Relaxed structures: Cs4Cl3Br

In Cs4Cl3Br, one Cl atom in 12 (site 2 of 2) was replaced by S, Se or I. All runs used one cell of 32 atoms, in which the atoms and the lattice relaxed.

Cs4Cl3Br (Cmmm), relaxed in HSE06:
{"group": "Cmmm", "cell": {"a": 10.073, "b": 14.242, "c": 5.033}, "sites": [["Br", "2c", 0, 0.5, 0.5], ["Cl", "2d", 0, 0, 0.5], ["Cl", "4e", 0.25, 0.25, 0], ["Cs", "4g", 0.2425, 0, 0], ["Cs", "4j", 0, 0.2464, 0.5]]}

Cs4Cl3Br (Cmmm), relaxed in PBEsol:
{"group": "Cmmm", "cell": {"a": 9.867, "b": 13.949, "c": 4.929}, "sites": [["Br", "2c", 0, 0.5, 0.5], ["Cl", "2d", 0, 0, 0.5], ["Cl", "4e", 0.25, 0.25, 0], ["Cs", "4g", 0.2421, 0, 0], ["Cs", "4j", 0, 0.2462, 0.5]]}

Cs4Cl3Br (Cmmm), relaxed in r2SCAN:
{"group": "Cmmm", "cell": {"a": 10.021, "b": 14.171, "c": 5.009}, "sites": [["Br", "2c", 0, 0.5, 0.5], ["Cl", "2d", 0, 0, 0.5], ["Cl", "4e", 0.25, 0.25, 0], ["Cs", "4g", 0.2418, 0, 0], ["Cs", "4j", 0, 0.246, 0.5]]}

S substituting for Cl (site 2 of 2) in Cs4Cl3Br (Cmmm), 1 in 12, spin-polarized, relaxed in HSE06:
{"group": "C2/m", "cell": {"a": 17.369, "b": 20.219, "c": 10.066, "beta": 124.81}, "sites": [["Br", "8j", 0.2476, 0.3759, 0.4988], ["Cl", "2a", 0, 0, 0], ["Cl", "2b", 0, 0.5, 0], ["Cl", "2c", 0, 0, 0.5], ["Cl", "4g", 0, 0.2481, 0], ["Cl", "4h", 0, 0.2486, 0.5], ["Cl", "8j", 0.2476, 0.1259, 0.9959], ["Cs", "4i", 0.2468, 0, 0.2346], ["Cs", "4i", 0.2491, 0.5, 0.2419], ["Cs", "8j", 0.002, 0.1245, 0.7511], ["Cs", "8j", 0.0065, 0.3724, 0.7586], ["Cs", "8j", 0.2495, 0.2503, 0.7559], ["S", "2d", 0, 0.5, 0.5]]}

S substituting for Cl (site 2 of 2) in Cs4Cl3Br (Cmmm), 1 in 12, spin-polarized, relaxed in PBEsol:
{"group": "C2/m", "cell": {"a": 16.993, "b": 19.8, "c": 9.855, "beta": 124.8}, "sites": [["Br", "8j", 0.2474, 0.376, 0.4985], ["Cl", "2a", 0, 0, 0], ["Cl", "2b", 0, 0.5, 0], ["Cl", "2c", 0, 0, 0.5], ["Cl", "4g", 0, 0.2482, 0], ["Cl", "4h", 0, 0.2487, 0.5], ["Cl", "8j", 0.2475, 0.1259, 0.9961], ["Cs", "4i", 0.2475, 0, 0.2352], ["Cs", "4i", 0.2492, 0.5, 0.2413], ["Cs", "8j", 0.002, 0.1245, 0.7511], ["Cs", "8j", 0.0066, 0.3726, 0.7587], ["Cs", "8j", 0.2494, 0.2503, 0.756], ["S", "2d", 0, 0.5, 0.5]]}

S substituting for Cl (site 2 of 2) in Cs4Cl3Br (Cmmm), 1 in 12, spin-polarized, relaxed in r2SCAN:
{"group": "C2/m", "cell": {"a": 17.271, "b": 20.127, "c": 10.014, "beta": 124.77}, "sites": [["Br", "8j", 0.2472, 0.376, 0.4981], ["Cl", "2a", 0, 0, 0], ["Cl", "2b", 0, 0.5, 0], ["Cl", "2c", 0, 0, 0.5], ["Cl", "4g", 0, 0.2476, 0], ["Cl", "4h", 0, 0.2487, 0.5], ["Cl", "8j", 0.2473, 0.126, 0.9958], ["Cs", "4i", 0.247, 0, 0.2347], ["Cs", "4i", 0.2492, 0.5, 0.2406], ["Cs", "8j", 0.0019, 0.1244, 0.7509], ["Cs", "8j", 0.007, 0.3721, 0.7599], ["Cs", "8j", 0.2494, 0.2504, 0.7562], ["S", "2d", 0, 0.5, 0.5]]}

Se substituting for Cl (site 2 of 2) in Cs4Cl3Br (Cmmm), 1 in 12, spin-polarized, relaxed in HSE06:
{"group": "C2/m", "cell": {"a": 17.393, "b": 20.266, "c": 10.084, "beta": 124.76}, "sites": [["Br", "8j", 0.2474, 0.1242, 0.498], ["Cl", "2a", 0, 0, 0], ["Cl", "2b", 0, 0.5, 0], ["Cl", "2d", 0, 0.5, 0.5], ["Cl", "4g", 0, 0.2538, 0], ["Cl", "4h", 0, 0.252, 0.5], ["Cl", "8j", 0.2471, 0.3737, 0.9945], ["Cs", "4i", 0.2432, 0.5, 0.2303], ["Cs", "4i", 0.2484, 0, 0.2412], ["Cs", "8j", 0.0017, 0.3758, 0.7497], ["Cs", "8j", 0.0069, 0.1299, 0.7629], ["Cs", "8j", 0.2487, 0.2491, 0.7549], ["Se", "2c", 0, 0, 0.5]]}

Se substituting for Cl (site 2 of 2) in Cs4Cl3Br (Cmmm), 1 in 12, spin-polarized, relaxed in PBEsol:
{"group": "C2/m", "cell": {"a": 17.013, "b": 19.84, "c": 9.875, "beta": 124.74}, "sites": [["Br", "8j", 0.2469, 0.3761, 0.4975], ["Cl", "2a", 0, 0, 0], ["Cl", "2b", 0, 0.5, 0], ["Cl", "2c", 0, 0, 0.5], ["Cl", "4g", 0, 0.2459, 0], ["Cl", "4h", 0, 0.2483, 0.5], ["Cl", "8j", 0.247, 0.1263, 0.9946], ["Cs", "4i", 0.2438, 0, 0.2309], ["Cs", "4i", 0.2485, 0.5, 0.2404], ["Cs", "8j", 0.0016, 0.1241, 0.7495], ["Cs", "8j", 0.0071, 0.3703, 0.7634], ["Cs", "8j", 0.2487, 0.2509, 0.755], ["Se", "2d", 0, 0.5, 0.5]]}

Se substituting for Cl (site 2 of 2) in Cs4Cl3Br (Cmmm), 1 in 12, spin-polarized, relaxed in r2SCAN:
{"group": "C2/m", "cell": {"a": 17.293, "b": 20.169, "c": 10.033, "beta": 124.73}, "sites": [["Br", "8j", 0.2469, 0.3761, 0.4971], ["Cl", "2a", 0, 0, 0], ["Cl", "2b", 0, 0.5, 0], ["Cl", "2c", 0, 0, 0.5], ["Cl", "4g", 0, 0.2452, 0], ["Cl", "4h", 0, 0.2483, 0.5], ["Cl", "8j", 0.2468, 0.1263, 0.9945], ["Cs", "4i", 0.2434, 0, 0.2304], ["Cs", "4i", 0.2486, 0.5, 0.2399], ["Cs", "8j", 0.0016, 0.124, 0.7494], ["Cs", "8j", 0.0075, 0.3699, 0.7646], ["Cs", "8j", 0.2487, 0.251, 0.7552], ["Se", "2d", 0, 0.5, 0.5]]}

I substituting for Cl (site 2 of 2) in Cs4Cl3Br (Cmmm), 1 in 12, relaxed in HSE06:
{"group": "C2/m", "cell": {"a": 17.561, "b": 20.257, "c": 10.142, "beta": 125.22}, "sites": [["Br", "8j", 0.2498, 0.1255, 0.5023], ["Cl", "2a", 0, 0, 0], ["Cl", "2b", 0, 0.5, 0], ["Cl", "2c", 0, 0, 0.5], ["Cl", "4g", 0, 0.2438, 0], ["Cl", "4h", 0, 0.249, 0.5], ["Cl", "8j", 0.249, 0.1259, 0.9963], ["Cs", "4i", 0.2384, 0, 0.2305], ["Cs", "4i", 0.2478, 0.5, 0.2401], ["Cs", "8j", 0.0033, 0.124, 0.7496], ["Cs", "8j", 0.004, 0.3681, 0.7667], ["Cs", "8j", 0.2475, 0.252, 0.7547], ["I", "2d", 0, 0.5, 0.5]]}

I substituting for Cl (site 2 of 2) in Cs4Cl3Br (Cmmm), 1 in 12, relaxed in PBEsol:
{"group": "C2/m", "cell": {"a": 17.194, "b": 19.831, "c": 9.931, "beta": 125.21}, "sites": [["Br", "8j", 0.2498, 0.3747, 0.4975], ["Cl", "2a", 0, 0, 0], ["Cl", "2b", 0, 0.5, 0], ["Cl", "2c", 0, 0, 0.5], ["Cl", "4g", 0, 0.2429, 0], ["Cl", "4h", 0, 0.2492, 0.5], ["Cl", "8j", 0.2492, 0.1258, 0.9965], ["Cs", "4i", 0.2383, 0, 0.2299], ["Cs", "4i", 0.2478, 0.5, 0.2398], ["Cs", "8j", 0.0034, 0.1238, 0.7495], ["Cs", "8j", 0.0042, 0.3678, 0.7676], ["Cs", "8j", 0.2476, 0.252, 0.755], ["I", "2d", 0, 0.5, 0.5]]}

I substituting for Cl (site 2 of 2) in Cs4Cl3Br (Cmmm), 1 in 12, relaxed in r2SCAN:
{"group": "C2/m", "cell": {"a": 17.482, "b": 20.158, "c": 10.091, "beta": 125.24}, "sites": [["Br", "8j", 0.2499, 0.3746, 0.4973], ["Cl", "2a", 0, 0, 0], ["Cl", "2b", 0, 0.5, 0], ["Cl", "2c", 0, 0, 0.5], ["Cl", "4g", 0, 0.2424, 0], ["Cl", "4h", 0, 0.2493, 0.5], ["Cl", "8j", 0.2493, 0.1258, 0.9965], ["Cs", "4i", 0.2381, 0, 0.2295], ["Cs", "4i", 0.2478, 0.5, 0.2395], ["Cs", "8j", 0.0036, 0.1237, 0.7495], ["Cs", "8j", 0.0043, 0.3675, 0.7682], ["Cs", "8j", 0.2476, 0.2522, 0.7554], ["I", "2d", 0, 0.5, 0.5]]}
